Relaxed structures: Cd3Zn3Se5Te

In Cd3Zn3Se5Te, one Cd atom in 9 (site 2 of 3) was replaced by Al or In. All runs used one cell of 36 atoms, in which the atoms and the lattice relaxed.

Cd3Zn3Se5Te (Cm), relaxed in r2SCAN:
{"group": "Cm", "cell": {"a": 14.066, "b": 4.22, "c": 11.931, "beta": 115.43}, "sites": [["Cd", "2a", 0.0036, 0, 0.0019], ["Cd", "2a", 0.1718, 0.5, 0.3308], ["Cd", "2a", 0.3242, 0, 0.6683], ["Se", "2a", 0.1579, 0, 0.4544], ["Se", "2a", 0.1757, 0, 0.9625], ["Se", "2a", 0.325, 0.5, 0.7998], ["Se", "2a", 0.3394, 0.5, 0.2829], ["Se", "2a", 0.4933, 0, 0.1276], ["Te", "2a", 0.0047, 0.5, 0.624], ["Zn", "2a", 0.1721, 0.5, 0.8457], ["Zn", "2a", 0.335, 0, 0.1655], ["Zn", "2a", 0.4971, 0.5, 0.4865]]}

Al substituting for Cd (site 2 of 3) in Cd3Zn3Se5Te (Cm), 1 in 9, relaxed in r2SCAN:
36
Lattice="7.0328 -6.3331 -0.0022 7.0328 6.3331 -0.0022 -5.1274 0 10.7597" pbc="T T T"
Se 4.308 -2.144 0.426
Se 11.389 0 0.401
Se 4.308 2.144 0.426
Zn 3.843 0 1.623
Zn 10.84 -2.066 1.671
Zn 10.84 2.066 1.671
Se 1.461 0 2.179
Se 8.396 -1.951 2.258
Se 8.396 1.951 2.258
Cd 0.775 -2.119 3.582
Al 7.829 0 3.56
Cd 0.775 2.119 3.582
Te 5.042 -4.216 4.044
Te 5.203 0 4.014
Te 5.042 4.216 4.044
Zn 4.505 -2.109 5.536
Zn -2.589 0 5.491
Zn 4.505 2.109 5.536
Se 8.963 0 5.69
Se 2.075 -2.082 5.851
Se 2.075 2.082 5.851
Cd 8.243 -2.142 7.175
Cd 1.16 0 7.207
Cd 8.243 2.142 7.175
Se 5.647 -2.107 7.716
Se -1.458 0 7.697
Se 5.647 2.107 7.716
Zn 5.067 -4.216 8.962
Zn 5.076 0 8.962
Zn 5.067 4.216 8.962
Se 2.643 -4.213 9.393
Se 2.647 0 9.393
Se 2.643 4.213 9.393
Cd 1.802 -2.098 10.735
Cd 8.896 0 10.747
Cd 1.802 2.098 10.735

Al substituting for Cd (site 2 of 3) in Cd3Zn3Se5Te (Cm), 1 in 9, relaxed in PBEsol:
36
Lattice="6.9628 -6.2945 0.0028 6.9628 6.2945 0.0028 -5.0689 0 10.6852" pbc="T T T"
Se 4.27 -2.129 0.426
Se 11.279 0 0.406
Se 4.27 2.129 0.426
Zn 3.812 0 1.618
Zn 10.741 -2.057 1.665
Zn 10.741 2.057 1.665
Se 8.313 -1.956 2.237
Se 1.438 0 2.165
Se 8.313 1.956 2.237
Al 7.752 0 3.542
Cd 0.766 -2.106 3.557
Cd 0.766 2.106 3.557
Te 4.987 -4.189 4.021
Te 5.131 0 3.995
Te 4.987 4.189 4.021
Zn 4.466 -2.096 5.503
Zn -2.554 0 5.454
Zn 4.466 2.096 5.503
Se 8.881 0 5.68
Se 2.048 -2.07 5.815
Se 2.048 2.07 5.815
Cd 8.169 -2.128 7.132
Cd 8.169 2.128 7.132
Cd 1.157 0 7.157
Se -1.435 0 7.649
Se 5.596 -2.095 7.672
Se 5.596 2.095 7.672
Zn 5.031 -4.192 8.907
Zn 5.037 0 8.907
Zn 5.031 4.192 8.907
Se 2.619 -4.188 9.334
Se 2.621 0 9.333
Se 2.619 4.188 9.334
Cd 1.798 -2.086 10.665
Cd 8.82 0 10.681
Cd 1.798 2.086 10.665

In substituting for Cd (site 2 of 3) in Cd3Zn3Se5Te (Cm), 1 in 9, relaxed in r2SCAN:
36
Lattice="7.0733 -6.3507 -0.0061 7.0733 6.3507 -0.0061 -5.1631 0 10.8025" pbc="T T T"
Se 4.406 -2.109 0.398
Se 11.474 0 0.394
Se 4.406 2.109 0.398
Zn 10.951 -2.122 1.645
Zn 3.819 0 1.632
Zn 10.951 2.122 1.645
Se 8.541 -2.143 2.136
Se 1.431 0 2.15
Se 8.541 2.143 2.136
Cd 0.77 -2.1 3.585
In 7.813 0 3.559
Cd 0.77 2.1 3.585
Te 5.069 -4.229 4.062
Te 4.961 0 4.085
Te 5.069 4.229 4.062
Zn 4.437 -2.142 5.571
Zn -2.576 0 5.551
Zn 4.437 2.142 5.571
Se 2.007 -2.126 5.897
Se 9.118 0 5.89
Se 2.007 2.126 5.897
Cd 8.25 -2.12 7.234
Cd 1.198 0 7.233
Cd 8.25 2.12 7.234
Se 5.64 -2.116 7.745
Se -1.414 0 7.749
Se 5.64 2.116 7.745
Zn 5.105 -4.239 9.006
Zn 5.101 0 9.009
Zn 5.105 4.239 9.006
Se 2.675 -4.239 9.414
Se 2.68 0 9.42
Se 2.675 4.239 9.414
Cd 1.867 -2.119 10.75
Cd 8.937 0 10.757
Cd 1.867 2.119 10.75

In substituting for Cd (site 2 of 3) in Cd3Zn3Se5Te (Cm), 1 in 9, relaxed in PBEsol:
36
Lattice="7.0131 -6.3079 -0.0041 7.0131 6.3079 -0.0041 -5.116 0 10.7209" pbc="T T T"
Se 4.366 -2.098 0.4
Se 11.379 0 0.396
Se 4.366 2.098 0.4
Zn 10.86 -2.103 1.637
Zn 3.793 0 1.617
Zn 10.86 2.103 1.637
Se 8.461 -2.129 2.124
Se 1.416 0 2.138
Se 8.461 2.129 2.124
In 7.743 0 3.537
Cd 0.759 -2.085 3.559
Cd 0.759 2.085 3.559
Te 5.025 -4.202 4.033
Te 5.025 4.202 4.033
Te 4.921 0 4.054
Zn 4.41 -2.13 5.531
Zn -2.55 0 5.507
Zn 4.41 2.13 5.531
Se 1.993 -2.107 5.851
Se 9.037 0 5.852
Se 1.993 2.107 5.851
Cd 8.185 -2.111 7.18
Cd 1.19 0 7.18
Cd 8.185 2.111 7.18
Se 5.599 -2.103 7.69
Se -1.399 0 7.691
Se 5.599 2.103 7.69
Zn 5.069 -4.21 8.939
Zn 5.066 0 8.942
Zn 5.069 4.21 8.939
Se 2.652 -4.209 9.346
Se 2.652 4.209 9.346
Se 2.658 0 9.351
Cd 1.849 -2.103 10.67
Cd 8.866 0 10.679
Cd 1.849 2.103 10.67
